Relaxed structures: ZrPdAg

Films of ZrPdAg were cut with (10-10) or (11-20) faces. Each has the bulk's composition, and bare surfaces. The in-plane lattice was held at the bulk's, and all atoms relaxed.

The (10-10) surface of ZrPdAg (P63/mmc), 12.3 Å film, relaxed in r2SCAN:
18
Lattice="4.7515 0 0 0 5.5447 0 0 0 23.8997" pbc="T T F"
Pd 0 4.159 6.622
Zr 0 1.386 6.751
Ag 2.376 2.798 7.624
Ag 2.376 5.519 7.624
Zr 0 4.159 9.213
Pd 0 1.386 9.297
Zr 2.376 1.386 10.545
Pd 2.376 4.159 10.594
Ag 0 0 11.95
Ag 0 2.772 11.95
Pd 2.376 1.386 13.306
Zr 2.376 4.159 13.355
Pd 0 4.159 14.602
Zr 0 1.386 14.686
Ag 2.376 0.025 16.276
Ag 2.376 2.747 16.276
Zr 0 4.159 17.149
Pd 0 1.386 17.278

The (10-10) surface of ZrPdAg (P63/mmc), 12.3 Å film, relaxed in PBEsol:
18
Lattice="4.7197 0 0 0 5.4704 0 0 0 23.8997" pbc="T T F"
Pd 0 4.103 6.651
Zr 0 1.368 6.756
Ag 2.36 2.755 7.693
Ag 2.36 5.451 7.693
Zr 0 4.103 9.232
Pd 0 1.368 9.292
Zr 2.36 1.368 10.556
Pd 2.36 4.103 10.605
Ag 0 0 11.95
Ag 0 2.735 11.95
Pd 2.36 1.368 13.295
Zr 2.36 4.103 13.344
Pd 0 4.103 14.607
Zr 0 1.368 14.668
Ag 2.36 0.02 16.207
Ag 2.36 2.715 16.207
Zr 0 4.103 17.144
Pd 0 1.368 17.248
